Relaxed structures: PtSnTe3S

A uniaxial stress strained PtSnTe3S along [11-20]. Positive strain is tensile. Indices refer to the conventional cell of the ordered crystal (P3m1). The atoms and the rest of the lattice relaxed, so that the only stress is the imposed one.

PtSnTe3S (P3m1), relaxed in r2SCAN+D3(BJ) (our DFT code):
{"group": "P3m1", "cell": {"a": 4.003, "c": 11.346}, "sites": [["Pt", "1b", "1/3", "2/3", 0.0158], ["S", "1a", 0, 0, 0.3503], ["Sn", "1b", "1/3", "2/3", 0.4738], ["Te", "1a", 0, 0, 0.8947], ["Te", "1c", "2/3", "1/3", 0.1354], ["Te", "1c", "2/3", "1/3", 0.63]]}

PtSnTe3S (P3m1), relaxed in LDA (GPAW) (doubtful: it relaxed to a cell whose proportions differ from the given one's by over 8%):
{"group": "P3m1", "cell": {"a": 4.0, "c": 10.433}, "sites": [["Pt", "1b", "1/3", "2/3", 0.0123], ["S", "1a", 0, 0, 0.3399], ["Sn", "1b", "1/3", "2/3", 0.4752], ["Te", "1a", 0, 0, 0.8849], ["Te", "1c", "2/3", "1/3", 0.1397], ["Te", "1c", "2/3", "1/3", 0.648]]}

PtSnTe3S (P3m1), relaxed in r2SCAN+rVV10 (our DFT code):
{"group": "P3m1", "cell": {"a": 4.004, "c": 11.376}, "sites": [["Pt", "1b", "1/3", "2/3", 0.0161], ["S", "1a", 0, 0, 0.35], ["Sn", "1b", "1/3", "2/3", 0.4736], ["Te", "1a", 0, 0, 0.8952], ["Te", "1c", "2/3", "1/3", 0.1355], ["Te", "1c", "2/3", "1/3", 0.6296]]}

PtSnTe3S (P3m1), relaxed in SCAN+rVV10 (VASP):
{"group": "P3m1", "cell": {"a": 4.01, "c": 10.965}, "sites": [["Pt", "1b", "1/3", "2/3", 0.0139], ["S", "1a", 0, 0, 0.3444], ["Sn", "1b", "1/3", "2/3", 0.4752], ["Te", "1a", 0, 0, 0.8929], ["Te", "1c", "2/3", "1/3", 0.1348], ["Te", "1c", "2/3", "1/3", 0.6389]]}

PtSnTe3S (P3m1), relaxed in rev-vdW-DF2 (CP2K):
{"group": "P3m1", "cell": {"a": 4.095, "c": 11.051}, "sites": [["Pt", "1b", "1/3", "2/3", 0.0135], ["S", "1a", 0, 0, 0.3423], ["Sn", "1b", "1/3", "2/3", 0.4752], ["Te", "1a", 0, 0, 0.8883], ["Te", "1c", "2/3", "1/3", 0.1386], ["Te", "1c", "2/3", "1/3", 0.6421]]}

PtSnTe3S (P3m1), -1% uniaxial strain along [11-20], relaxed in r2SCAN+D3(BJ) (our DFT code):
{"group": "Cm", "cell": {"a": 6.964, "b": 3.962, "c": 11.404, "beta": 90.77}, "sites": [["Pt", "2a", 0.0016, 0, 0.9847], ["S", "2a", 0.3336, 0, 0.6488], ["Sn", "2a", 0.4984, 0.5, 0.5257], ["Te", "2a", 0.1634, 0.5, 0.37], ["Te", "2a", 0.167, 0.5, 0.8652], ["Te", "2a", 0.3361, 0, 0.1056]]}

PtSnTe3S (P3m1), -1% uniaxial strain along [11-20], relaxed in rVV10 (our DFT code):
{"group": "Cm", "cell": {"a": 7.166, "b": 4.078, "c": 11.085, "beta": 90.69}, "sites": [["Pt", "2a", 0.0006, 0, 0.988], ["S", "2a", 0.3337, 0, 0.6554], ["Sn", "2a", 0.4995, 0.5, 0.5238], ["Te", "2a", 0.1651, 0.5, 0.3563], ["Te", "2a", 0.166, 0.5, 0.863], ["Te", "2a", 0.3352, 0, 0.1135]]}

PtSnTe3S (P3m1), -1% uniaxial strain along [11-20], relaxed in r2SCAN+rVV10 (our DFT code):
{"group": "Cm", "cell": {"a": 6.964, "b": 3.964, "c": 11.437, "beta": 90.63}, "sites": [["Pt", "2a", 0.0011, 0, 0.9841], ["S", "2a", 0.3337, 0, 0.6493], ["Sn", "2a", 0.4988, 0.5, 0.5261], ["Te", "2a", 0.1642, 0.5, 0.3706], ["Te", "2a", 0.167, 0.5, 0.8649], ["Te", "2a", 0.3352, 0, 0.1049]]}

PtSnTe3S (P3m1), -1% uniaxial strain along [11-20], relaxed in SCAN+rVV10 (VASP):
{"group": "Cm", "cell": {"a": 6.976, "b": 3.969, "c": 11.049, "beta": 90.73}, "sites": [["Pt", "2a", 0.0002, 0, 0.9859], ["S", "2a", 0.3347, 0, 0.6544], ["Sn", "2a", 0.4999, 0.5, 0.525], ["Te", "2a", 0.165, 0.5, 0.3625], ["Te", "2a", 0.1657, 0.5, 0.8655], ["Te", "2a", 0.3346, 0, 0.1066]]}

PtSnTe3S (P3m1), -1% uniaxial strain along [11-20], relaxed in rev-vdW-DF2 (CP2K):
{"group": "Cm", "cell": {"a": 7.121, "b": 4.054, "c": 11.1, "beta": 90.61}, "sites": [["Pt", "2a", 0.0007, 0, 0.9864], ["S", "2a", 0.3336, 0, 0.6575], ["Sn", "2a", 0.4992, 0.5, 0.5249], ["Te", "2a", 0.1651, 0.5, 0.3583], ["Te", "2a", 0.1665, 0.5, 0.8613], ["Te", "2a", 0.3349, 0, 0.1116]]}

PtSnTe3S (P3m1), -0.5% uniaxial strain along [11-20], relaxed in r2SCAN+D3(BJ) (our DFT code):
{"group": "Cm", "cell": {"a": 6.95, "b": 3.982, "c": 11.376, "beta": 90.5}, "sites": [["Pt", "2a", 0.0013, 0, 0.9846], ["S", "2a", 0.3332, 0, 0.6492], ["Sn", "2a", 0.4988, 0.5, 0.5258], ["Te", "2a", 0.1641, 0.5, 0.37], ["Te", "2a", 0.167, 0.5, 0.865], ["Te", "2a", 0.3357, 0, 0.1055]]}

PtSnTe3S (P3m1), +0.5% uniaxial strain along [11-20], relaxed in r2SCAN+D3(BJ) (our DFT code):
{"group": "Cm", "cell": {"a": 6.916, "b": 4.023, "c": 11.318, "beta": 90.25}, "sites": [["Pt", "2a", 0.4996, 0.5, 0.9844], ["S", "2a", 0.1673, 0.5, 0.6498], ["Sn", "2a", 0.0004, 0, 0.5261], ["Te", "2a", 0.1664, 0.5, 0.1054], ["Te", "2a", 0.3328, 0, 0.8646], ["Te", "2a", 0.3334, 0, 0.3696]]}

PtSnTe3S (P3m1), +0.5% uniaxial strain along [11-20], relaxed in rVV10 (our DFT code):
{"group": "Cm", "cell": {"a": 7.117, "b": 4.14, "c": 11.024, "beta": 90.58}, "sites": [["Pt", "2a", 0.0007, 0, 0.9881], ["S", "2a", 0.1666, 0.5, 0.6557], ["Sn", "2a", 0.4996, 0.5, 0.5238], ["Te", "2a", 0.1689, 0.5, 0.1135], ["Te", "2a", 0.3317, 0, 0.3558], ["Te", "2a", 0.3325, 0, 0.8631]]}

PtSnTe3S (P3m1), +0.5% uniaxial strain along [11-20], relaxed in r2SCAN+rVV10 (our DFT code):
{"group": "Cm", "cell": {"a": 6.918, "b": 4.025, "c": 11.349, "beta": 90.33}, "sites": [["Pt", "2a", 0.0002, 0, 0.9841], ["S", "2a", 0.1671, 0.5, 0.6501], ["Sn", "2a", 0.4998, 0.5, 0.5263], ["Te", "2a", 0.1673, 0.5, 0.1049], ["Te", "2a", 0.3325, 0, 0.37], ["Te", "2a", 0.3331, 0, 0.8646]]}

PtSnTe3S (P3m1), +0.5% uniaxial strain along [11-20], relaxed in SCAN+rVV10 (VASP):
{"group": "Cm", "cell": {"a": 6.929, "b": 4.029, "c": 10.948, "beta": 90.48}, "sites": [["Pt", "2a", 0.0003, 0, 0.9859], ["S", "2a", 0.1668, 0.5, 0.6558], ["Sn", "2a", 0, 0, 0.5252], ["Te", "2a", 0.1681, 0.5, 0.1069], ["Te", "2a", 0.3322, 0, 0.3612], ["Te", "2a", 0.3326, 0, 0.8651]]}

PtSnTe3S (P3m1), +0.5% uniaxial strain along [11-20], relaxed in rev-vdW-DF2 (CP2K):
{"group": "Cm", "cell": {"a": 7.077, "b": 4.115, "c": 11.03, "beta": 90.38}, "sites": [["Pt", "2a", 0.0006, 0, 0.9866], ["S", "2a", 0.1666, 0.5, 0.6578], ["Sn", "2a", 0.4994, 0.5, 0.5248], ["Te", "2a", 0.168, 0.5, 0.1117], ["Te", "2a", 0.3321, 0, 0.3577], ["Te", "2a", 0.3332, 0, 0.8615]]}

PtSnTe3S (P3m1), +1% uniaxial strain along [11-20], relaxed in r2SCAN+D3(BJ) (our DFT code):
{"group": "Cm", "cell": {"a": 6.896, "b": 4.043, "c": 11.292, "beta": 90.94}, "sites": [["Pt", "2a", 0.0011, 0, 0.985], ["S", "2a", 0.1672, 0.5, 0.6495], ["Sn", "2a", 0.4992, 0.5, 0.5256], ["Te", "2a", 0.1696, 0.5, 0.1061], ["Te", "2a", 0.3303, 0, 0.3688], ["Te", "2a", 0.3327, 0, 0.8651]]}

PtSnTe3S (P3m1), +1% uniaxial strain along [11-20], relaxed in rVV10 (our DFT code):
{"group": "Cm", "cell": {"a": 7.103, "b": 4.16, "c": 11.001, "beta": 90.86}, "sites": [["Pt", "2a", 0.0009, 0, 0.9882], ["S", "2a", 0.1667, 0.5, 0.6558], ["Sn", "2a", 0.4993, 0.5, 0.5237], ["Te", "2a", 0.1696, 0.5, 0.1136], ["Te", "2a", 0.3311, 0, 0.3554], ["Te", "2a", 0.3323, 0, 0.8632]]}

PtSnTe3S (P3m1), +1% uniaxial strain along [11-20], relaxed in LDA (GPAW) (doubtful: it relaxed to a cell whose proportions differ from the given one's by over 8%):
{"group": "Cm", "cell": {"a": 6.897, "b": 4.039, "c": 10.393, "beta": 90.71}, "sites": [["Pt", "2a", 0.0007, 0, 0.9878], ["S", "2a", 0.1665, 0.5, 0.6601], ["Sn", "2a", 0.4995, 0.5, 0.5248], ["Te", "2a", 0.1684, 0.5, 0.1151], ["Te", "2a", 0.3321, 0, 0.3518], ["Te", "2a", 0.3329, 0, 0.8604]]}

PtSnTe3S (P3m1), +1% uniaxial strain along [11-20], relaxed in r2SCAN+rVV10 (our DFT code):
{"group": "Cm", "cell": {"a": 6.899, "b": 4.045, "c": 11.322, "beta": 90.87}, "sites": [["Pt", "2a", 0.0015, 0, 0.9844], ["S", "2a", 0.1669, 0.5, 0.65], ["Sn", "2a", 0.4986, 0.5, 0.526], ["Te", "2a", 0.1697, 0.5, 0.1053], ["Te", "2a", 0.3299, 0, 0.3695], ["Te", "2a", 0.3333, 0, 0.8648]]}

PtSnTe3S (P3m1), +1% uniaxial strain along [11-20], relaxed in SCAN+rVV10 (VASP):
{"group": "Cm", "cell": {"a": 6.912, "b": 4.05, "c": 10.914, "beta": 90.95}, "sites": [["Pt", "2a", 0.0007, 0, 0.9863], ["S", "2a", 0.1669, 0.5, 0.6557], ["Sn", "2a", 0.4998, 0.5, 0.5248], ["Te", "2a", 0.1695, 0.5, 0.1074], ["Te", "2a", 0.3311, 0, 0.3604], ["Te", "2a", 0.332, 0, 0.8653]]}

PtSnTe3S (P3m1), +1% uniaxial strain along [11-20], relaxed in HSE06+D3(BJ) (our DFT code):
{"group": "Cm", "cell": {"a": 6.866, "b": 4.021, "c": 10.473, "beta": 90.87}, "sites": [["Pt", "2a", 0.0006, 0, 0.9882], ["S", "2a", 0.1667, 0.5, 0.6548], ["Sn", "2a", 0.4997, 0.5, 0.5241], ["Te", "2a", 0.1687, 0.5, 0.1152], ["Te", "2a", 0.3319, 0, 0.3563], ["Te", "2a", 0.3324, 0, 0.8615]]}

PtSnTe3S (P3m1), +1% uniaxial strain along [11-20], relaxed in rev-vdW-DF2 (CP2K):
{"group": "Cm", "cell": {"a": 7.062, "b": 4.136, "c": 11.009, "beta": 90.74}, "sites": [["Pt", "2a", 0.0012, 0, 0.9867], ["S", "2a", 0.1666, 0.5, 0.6578], ["Sn", "2a", 0.4989, 0.5, 0.5248], ["Te", "2a", 0.1692, 0.5, 0.1117], ["Te", "2a", 0.331, 0, 0.3574], ["Te", "2a", 0.3331, 0, 0.8616]]}

PtSnTe3S (P3m1), +1% uniaxial strain along [11-20], other dimensions held, relaxed in r2SCAN+D3(BJ) (our DFT code):
{"group": "Cm", "cell": {"a": 6.933, "b": 4.043, "c": 11.349, "beta": 90.0}, "sites": [["Pt", "2a", 0.4997, 0.5, 0.0159], ["S", "2a", 0.1671, 0.5, 0.3506], ["Sn", "2a", 0, 0, 0.4737], ["Te", "2a", 0.1653, 0.5, 0.8957], ["Te", "2a", 0.3339, 0, 0.6292], ["Te", "2a", 0.334, 0, 0.1349]]}

PtSnTe3S (P3m1), +1% uniaxial strain along [11-20], other dimensions held, relaxed in rVV10 (our DFT code):
{"group": "Cm", "cell": {"a": 7.135, "b": 4.16, "c": 11.041, "beta": 90.0}, "sites": [["Pt", "2a", 0.0001, 0, 0.0121], ["S", "2a", 0.1668, 0.5, 0.3445], ["Sn", "2a", 0.4994, 0.5, 0.4762], ["Te", "2a", 0.1657, 0.5, 0.8873], ["Te", "2a", 0.3334, 0, 0.6436], ["Te", "2a", 0.3345, 0, 0.1363]]}

PtSnTe3S (P3m1), +1% uniaxial strain along [11-20], other dimensions held, relaxed in r2SCAN+rVV10 (our DFT code):
{"group": "Cm", "cell": {"a": 6.936, "b": 4.045, "c": 11.367, "beta": 90.0}, "sites": [["Pt", "2a", 0.4997, 0.5, 0.0164], ["S", "2a", 0.1671, 0.5, 0.3499], ["Sn", "2a", 0.4999, 0.5, 0.4733], ["Te", "2a", 0.1654, 0.5, 0.8963], ["Te", "2a", 0.3338, 0, 0.6289], ["Te", "2a", 0.334, 0, 0.1352]]}

PtSnTe3S (P3m1), +1% uniaxial strain along [11-20], other dimensions held, relaxed in SCAN+rVV10 (VASP):
{"group": "Cm", "cell": {"a": 6.945, "b": 4.05, "c": 10.972, "beta": 90.0}, "sites": [["Pt", "2a", 0.4996, 0.5, 0.0143], ["S", "2a", 0.1673, 0.5, 0.3444], ["Sn", "2a", 0, 0, 0.475], ["Te", "2a", 0.1653, 0.5, 0.8942], ["Te", "2a", 0.3338, 0, 0.6376], ["Te", "2a", 0.3339, 0, 0.1344]]}

PtSnTe3S (P3m1), +1% uniaxial strain along [11-20], other dimensions held, relaxed in rev-vdW-DF2 (CP2K):
{"group": "Cm", "cell": {"a": 7.093, "b": 4.136, "c": 11.052, "beta": 90.0}, "sites": [["Pt", "2a", 0, 0, 0.0137], ["S", "2a", 0.1668, 0.5, 0.3423], ["Sn", "2a", 0.4996, 0.5, 0.475], ["Te", "2a", 0.1656, 0.5, 0.8894], ["Te", "2a", 0.3336, 0, 0.6414], ["Te", "2a", 0.3343, 0, 0.1381]]}
